Relaxed structures: Ca2ZrO4

Films of Ca2ZrO4 with (100) faces were cut to different thicknesses. Each has the bulk's composition, and bare surfaces. Indices refer to the conventional cell of the ordered crystal (Pbam). The in-plane lattice was held at the bulk's, and all atoms relaxed.

The (100) surface of Ca2ZrO4 (Pbam), 5.7 Å film, relaxed in HSE06:
14
Lattice="9.8784 0 0 0 3.2812 0 0 0 18.458" pbc="T T F"
O 0.668 0 6.841
O 7.939 1.641 7.21
Ca 2.828 0 7.537
Zr 9.797 1.641 7.851
Ca 6.796 0 8.116
O 1.979 1.641 8.624
O 4.566 0 9.052
O 9.505 0 9.406
O 6.919 1.641 9.834
Ca 1.857 0 10.342
Zr 4.858 1.641 10.607
Ca 7.767 0 10.921
O 3 1.641 11.248
O 5.608 0 11.617

The (100) surface of Ca2ZrO4 (Pbam), 5.7 Å film, relaxed in PBEsol:
14
Lattice="9.7878 0 0 0 3.271 0 0 0 18.458" pbc="T T F"
O 0.669 0 6.829
O 7.84 1.636 7.203
Ca 2.815 0 7.523
Zr 9.704 1.636 7.845
Ca 6.733 0 8.136
O 1.981 1.636 8.617
O 4.517 0 9.07
O 9.411 0 9.388
O 6.874 1.636 9.841
Ca 1.839 0 10.322
Zr 4.81 1.636 10.613
Ca 7.708 0 10.935
O 2.946 1.636 11.255
O 5.563 0 11.629

The (100) surface of Ca2ZrO4 (Pbam), 5.7 Å film, relaxed in r2SCAN:
14
Lattice="9.8538 0 0 0 3.2887 0 0 0 18.458" pbc="T T F"
O 0.671 0 6.817
O 7.9 1.644 7.199
Ca 2.836 0 7.519
Zr 9.77 1.644 7.83
Ca 6.778 0 8.135
O 1.985 1.644 8.612
O 4.546 0 9.071
O 9.473 0 9.387
O 6.912 1.644 9.846
Ca 1.851 0 10.323
Zr 4.843 1.644 10.628
Ca 7.763 0 10.939
O 2.974 1.644 11.259
O 5.598 0 11.641

The (100) surface of Ca2ZrO4 (Pbam), 5.7 Å film, relaxed in r2SCAN+D3(BJ)-ATM:
14
Lattice="9.8139 0 0 0 3.2822 0 0 0 18.458" pbc="T T F"
O 0.673 0 6.807
O 7.859 1.641 7.195
Ca 2.834 0 7.514
Zr 9.729 1.641 7.821
Ca 6.749 0 8.145
O 1.981 1.641 8.606
O 4.524 0 9.082
O 9.431 0 9.376
O 6.888 1.641 9.852
Ca 1.842 0 10.313
Zr 4.822 1.641 10.637
Ca 7.741 0 10.944
O 2.952 1.641 11.263
O 5.58 0 11.651

The (100) surface of Ca2ZrO4 (Pbam), 8.5 Å film, relaxed in HSE06:
21
Lattice="9.8784 0 0 0 3.2812 0 0 0 21.3006" pbc="T T F"
O 0.846 0 6.632
O 7.957 1.641 7.131
Ca 2.912 0 7.582
Zr 9.86 1.641 7.579
Ca 7.024 0 8.286
O 1.975 1.641 8.6
O 9.446 0 9.043
O 4.623 0 9.25
O 6.894 1.641 9.996
Ca 1.633 0 10.28
Zr 4.939 1.641 10.65
Ca 8.245 0 11.021
O 2.984 1.641 11.305
O 5.256 0 12.051
O 0.433 0 12.258
O 7.903 1.641 12.7
Ca 2.855 0 13.014
Ca 6.966 0 13.719
Zr 0.018 1.641 13.721
O 1.921 1.641 14.17
O 9.032 0 14.669

The (100) surface of Ca2ZrO4 (Pbam), 8.5 Å film, relaxed in PBEsol:
21
Lattice="9.7878 0 0 0 3.271 0 0 0 21.3006" pbc="T T F"
O 0.849 0 6.637
O 7.863 1.636 7.137
Ca 2.901 0 7.581
Zr 9.77 1.636 7.589
Ca 6.953 0 8.3
O 1.974 1.636 8.607
O 9.354 0 9.052
O 4.583 0 9.251
O 6.852 1.636 9.998
Ca 1.62 0 10.275
Zr 4.894 1.636 10.65
Ca 8.167 0 11.026
O 2.936 1.636 11.303
O 5.205 0 12.049
O 0.433 0 12.249
O 7.814 1.636 12.693
Ca 2.835 0 13.001
Ca 6.887 0 13.719
Zr 0.017 1.636 13.711
O 1.925 1.636 14.163
O 8.939 0 14.664

The (100) surface of Ca2ZrO4 (Pbam), 8.5 Å film, relaxed in r2SCAN:
21
Lattice="9.8538 0 0 0 3.2887 0 0 0 21.3006" pbc="T T F"
O 0.847 0 6.619
O 7.922 1.644 7.123
Ca 2.919 0 7.568
Zr 9.834 1.644 7.571
Ca 7.001 0 8.29
O 1.981 1.644 8.596
O 9.416 0 9.043
O 4.612 0 9.244
O 6.888 1.644 9.996
Ca 1.63 0 10.272
Zr 4.927 1.644 10.65
Ca 8.224 0 11.029
O 2.966 1.644 11.305
O 5.242 0 12.056
O 0.438 0 12.257
O 7.873 1.644 12.705
Ca 2.853 0 13.011
Ca 6.935 0 13.732
Zr 0.02 1.644 13.729
O 1.931 1.644 14.178
O 9.007 0 14.681

The (100) surface of Ca2ZrO4 (Pbam), 8.5 Å film, relaxed in r2SCAN+D3(BJ)-ATM:
21
Lattice="9.8139 0 0 0 3.2822 0 0 0 21.3006" pbc="T T F"
O 0.847 0 6.62
O 7.883 1.641 7.124
Ca 2.916 0 7.569
Zr 9.794 1.641 7.574
Ca 6.968 0 8.296
O 1.978 1.641 8.597
O 9.377 0 9.045
O 4.595 0 9.245
O 6.865 1.641 9.998
Ca 1.623 0 10.27
Zr 4.907 1.641 10.65
Ca 8.191 0 11.031
O 2.949 1.641 11.302
O 5.219 0 12.056
O 0.437 0 12.255
O 7.836 1.641 12.703
Ca 2.846 0 13.005
Ca 6.898 0 13.732
Zr 0.02 1.641 13.726
O 1.931 1.641 14.177
O 8.967 0 14.68

The (100) surface of Ca2ZrO4 (Pbam), 11.4 Å film, relaxed in HSE06:
28
Lattice="9.8784 0 0 0 3.2812 0 0 0 24.1432" pbc="T T F"
O 0.8 0 6.687
O 7.951 1.641 7.131
Ca 2.855 0 7.582
Zr 9.828 1.641 7.647
Ca 7.013 0 8.26
O 1.951 1.641 8.664
O 4.619 0 9.087
O 9.401 0 9.109
O 6.864 1.641 9.966
Ca 1.569 0 10.342
Zr 4.896 1.641 10.489
Ca 8.079 0 11.117
O 2.986 1.641 11.332
O 5.274 0 11.815
O 0.335 0 12.328
O 7.925 1.641 12.812
Ca 3.14 0 13.026
Zr 9.836 1.641 13.654
Ca 6.508 0 13.801
O 1.925 1.641 14.177
O 4.462 0 15.034
O 9.558 0 15.057
O 6.891 1.641 15.48
Ca 2.074 0 15.883
Zr 4.889 1.641 16.496
Ca 7.794 0 16.561
O 3.011 1.641 17.012
O 5.74 0 17.456

The (100) surface of Ca2ZrO4 (Pbam), 11.4 Å film, relaxed in PBEsol:
28
Lattice="9.7878 0 0 0 3.271 0 0 0 24.1432" pbc="T T F"
O 0.8 0 6.698
O 7.856 1.636 7.142
Ca 2.842 0 7.588
Zr 9.737 1.636 7.664
Ca 6.941 0 8.28
O 1.952 1.636 8.677
O 4.582 0 9.094
O 9.31 0 9.124
O 6.82 1.636 9.974
Ca 1.553 0 10.345
Zr 4.847 1.636 10.494
Ca 8.003 0 11.125
O 2.937 1.636 11.339
O 5.228 0 11.824
O 0.334 0 12.319
O 7.831 1.636 12.805
Ca 3.109 0 13.018
Zr 9.741 1.636 13.649
Ca 6.447 0 13.798
O 1.926 1.636 14.169
O 4.416 0 15.019
O 9.476 0 15.049
O 6.846 1.636 15.466
Ca 2.047 0 15.864
Zr 4.844 1.636 16.479
Ca 7.736 0 16.556
O 2.962 1.636 17.001
O 5.694 0 17.445

The (100) surface of Ca2ZrO4 (Pbam), 11.4 Å film, relaxed in r2SCAN:
28
Lattice="9.8538 0 0 0 3.2887 0 0 0 24.1432" pbc="T T F"
O 0.8 0 6.673
O 7.916 1.644 7.12
Ca 2.86 0 7.566
Zr 9.801 1.644 7.638
Ca 6.988 0 8.26
O 1.958 1.644 8.657
O 4.609 0 9.082
O 9.372 0 9.108
O 6.857 1.644 9.962
Ca 1.567 0 10.335
Zr 4.883 1.644 10.49
Ca 8.058 0 11.117
O 2.967 1.644 11.334
O 5.267 0 11.822
O 0.34 0 12.321
O 7.894 1.644 12.809
Ca 3.131 0 13.026
Zr 9.81 1.644 13.653
Ca 6.494 0 13.809
O 1.93 1.644 14.181
O 4.445 0 15.035
O 9.536 0 15.061
O 6.885 1.644 15.486
Ca 2.061 0 15.883
Zr 4.874 1.644 16.505
Ca 7.787 0 16.577
O 2.989 1.644 17.023
O 5.727 0 17.47

The (100) surface of Ca2ZrO4 (Pbam), 11.4 Å film, relaxed in r2SCAN+D3(BJ)-ATM:
28
Lattice="9.8139 0 0 0 3.2822 0 0 0 24.1432" pbc="T T F"
O 0.799 0 6.677
O 7.877 1.641 7.123
Ca 2.856 0 7.569
Zr 9.761 1.641 7.644
Ca 6.954 0 8.267
O 1.955 1.641 8.662
O 4.591 0 9.088
O 9.333 0 9.112
O 6.833 1.641 9.966
Ca 1.561 0 10.335
Zr 4.862 1.641 10.495
Ca 8.025 0 11.119
O 2.95 1.641 11.337
O 5.247 0 11.826
O 0.34 0 12.317
O 7.857 1.641 12.806
Ca 3.118 0 13.025
Zr 9.769 1.641 13.648
Ca 6.468 0 13.808
O 1.926 1.641 14.177
O 4.426 0 15.031
O 9.498 0 15.055
O 6.862 1.641 15.481
Ca 2.047 0 15.876
Zr 4.854 1.641 16.499
Ca 7.763 0 16.575
O 2.97 1.641 17.02
O 5.706 0 17.467

The (100) surface of Ca2ZrO4 (Pbam), 14.2 Å film, relaxed in HSE06:
35
Lattice="9.8784 0 0 0 3.2812 0 0 0 26.9858" pbc="T T F"
O 0.845 0 6.662
O 7.978 1.641 7.102
Ca 2.897 0 7.562
Zr 9.86 1.641 7.62
Ca 7.042 0 8.232
O 1.991 1.641 8.641
O 4.624 0 9.133
O 9.428 0 9.065
O 6.89 1.641 9.937
Ca 1.646 0 10.302
Zr 4.94 1.641 10.531
Ca 8.082 0 11.074
O 3.03 1.641 11.375
O 5.335 0 11.86
O 0.374 0 12.184
O 7.943 1.641 12.779
Ca 3.207 0 13.071
Zr 0 1.641 13.493
Ca 6.672 0 13.915
O 1.935 1.641 14.207
O 9.504 0 14.802
O 4.544 0 15.126
O 6.849 1.641 15.611
Ca 1.797 0 15.912
Zr 4.939 1.641 16.455
Ca 8.232 0 16.684
O 2.989 1.641 17.048
O 0.45 0 17.921
O 5.255 0 17.852
O 7.887 1.641 18.345
Ca 2.836 0 18.754
Ca 6.982 0 19.423
Zr 0.019 1.641 19.365
O 1.9 1.641 19.884
O 9.033 0 20.323

The (100) surface of Ca2ZrO4 (Pbam), 14.2 Å film, relaxed in PBEsol:
35
Lattice="9.7878 0 0 0 3.271 0 0 0 26.9858" pbc="T T F"
O 0.847 0 6.681
O 7.885 1.636 7.122
Ca 2.885 0 7.574
Zr 9.771 1.636 7.645
Ca 6.969 0 8.259
O 1.993 1.636 8.66
O 4.587 0 9.149
O 9.34 0 9.089
O 6.846 1.636 9.952
Ca 1.635 0 10.31
Zr 4.893 1.636 10.544
Ca 8.009 0 11.088
O 2.982 1.636 11.389
O 5.289 0 11.877
O 0.374 0 12.182
O 7.852 1.636 12.777
Ca 3.178 0 13.072
Zr 0 1.636 13.493
Ca 6.61 0 13.914
O 1.936 1.636 14.209
O 9.414 0 14.804
O 4.498 0 15.109
O 6.806 1.636 15.596
Ca 1.778 0 15.898
Zr 4.895 1.636 16.442
Ca 8.153 0 16.676
O 2.941 1.636 17.034
O 5.201 0 17.837
O 0.448 0 17.897
O 7.795 1.636 18.326
Ca 2.819 0 18.727
Zr 0.017 1.636 19.341
Ca 6.902 0 19.412
O 1.903 1.636 19.863
O 8.941 0 20.305

The (100) surface of Ca2ZrO4 (Pbam), 14.2 Å film, relaxed in r2SCAN:
35
Lattice="9.8538 0 0 0 3.2887 0 0 0 26.9858" pbc="T T F"
O 0.846 0 6.649
O 7.945 1.644 7.093
Ca 2.904 0 7.547
Zr 9.834 1.644 7.612
Ca 7.015 0 8.232
O 1.999 1.644 8.634
O 4.614 0 9.13
O 9.402 0 9.065
O 6.884 1.644 9.933
Ca 1.648 0 10.293
Zr 4.928 1.644 10.534
Ca 8.067 0 11.07
O 3.012 1.644 11.378
O 5.328 0 11.869
O 0.382 0 12.179
O 7.915 1.644 12.772
Ca 3.196 0 13.074
Zr 0 1.644 13.493
Ca 6.658 0 13.912
O 1.939 1.644 14.214
O 9.472 0 14.807
O 4.526 0 15.117
O 6.841 1.644 15.608
Ca 1.787 0 15.915
Zr 4.925 1.644 16.452
Ca 8.206 0 16.692
O 2.97 1.644 17.053
O 0.452 0 17.92
O 5.24 0 17.855
O 7.855 1.644 18.352
Ca 2.839 0 18.754
Ca 6.95 0 19.439
Zr 0.019 1.644 19.373
O 1.909 1.644 19.893
O 9.008 0 20.337

The (100) surface of Ca2ZrO4 (Pbam), 14.2 Å film, relaxed in r2SCAN+D3(BJ)-ATM:
35
Lattice="9.8139 0 0 0 3.2822 0 0 0 26.9858" pbc="T T F"
O 0.846 0 6.656
O 7.906 1.641 7.101
Ca 2.901 0 7.553
Zr 9.795 1.641 7.622
Ca 6.981 0 8.244
O 1.997 1.641 8.641
O 4.597 0 9.14
O 9.365 0 9.074
O 6.861 1.641 9.94
Ca 1.644 0 10.297
Zr 4.909 1.641 10.543
Ca 8.038 0 11.075
O 2.996 1.641 11.384
O 5.309 0 11.876
O 0.383 0 12.181
O 7.879 1.641 12.77
Ca 3.182 0 13.076
Zr 0 1.641 13.493
Ca 6.632 0 13.91
O 1.935 1.641 14.216
O 9.43 0 14.805
O 4.505 0 15.11
O 6.818 1.641 15.602
Ca 1.776 0 15.911
Zr 4.905 1.641 16.443
Ca 8.17 0 16.689
O 2.953 1.641 17.046
O 5.216 0 17.846
O 0.449 0 17.912
O 7.817 1.641 18.344
Ca 2.833 0 18.742
Ca 6.913 0 19.433
Zr 0.019 1.641 19.364
O 1.908 1.641 19.885
O 8.968 0 20.329
